Crystal record: Fe4Co6MnPdNi4 (Fmmm)

This crystal was derived from Fe2Co3PtNi2 (Pmmm; itself made from Ni3Fe by substitution) by replacing Pt by Mn, then replacing 50% of the Mn by Pd in an ordered pattern.

Structure relaxed by PBEsol in our DFT code. Relaxed separately: the machine-learned potential MACE-MPA-0 and r2SCAN (our DFT code).

Computing times, on virtual CPUs of a shared Intel Xeon (Granite Rapids) server
Method | k-points | One run
PBEsol (our DFT code) | 7×7×7 | 1.8 min on 12 CPUs
r2SCAN (our DFT code) | 7×7×7 | 1.7 min on 16 CPUs
MACE-MPA-0 | n/a | under 1 s on 1 CPU
One run is the wall time to compute the 16-atom cell from scratch, at fixed geometry with those k-points, plus any analysis of its bands, orbitals and charges, which differs between methods.

The formation energy's elemental references include antiferromagnetic fcc Mn. The spins were started parallel, and another order may lie lower.

data_Fe4Co6MnPdNi4
_symmetry_space_group_name_H-M 'Fmmm'
_symmetry_Int_Tables_number 69
_cell_length_a 6.956
_cell_length_b 7.085
_cell_length_c 14.322
_cell_angle_alpha 90
_cell_angle_beta 90
_cell_angle_gamma 90
loop_
_atom_site_label
_atom_site_fract_x
_atom_site_fract_y
_atom_site_fract_z
Fe1 0 0.2484 0.1309
Co1 0.2556 0 0.1293
Co2 0.25 0.25 0.25
Ni1 0.25 0.25 0
Ni2 0 0 0.2485
Pd1 0 0 0
Mn1 0 0 0.5

Property | Method and value
Formation energy (eV/atom) | PBEsol gives 0.016, MACE-MPA-0 gives −0.002
Spin moment per atom (μB) | PBEsol gives 1.61, r2SCAN gives 1.81
Volume per atom (Å³) | PBEsol gives 11.03, MACE-MPA-0 gives 11.65, r2SCAN gives 11.48
Bulk modulus (GPa) | MACE-MPA-0 gives 163

It has no band gap in PBEsol. Local-orbital PBEsol in the program CP2K has no result, as it didn't converge within the allowed steps.

At 0 K, MACE-MPA-0 finds no imaginary vibration in a supercell of 64 atoms. Its PBEsol energy of mixing from Fe2Co3MnNi2 and Fe2Co3PdNi2 in the Pmmm structure is +7 meV/atom.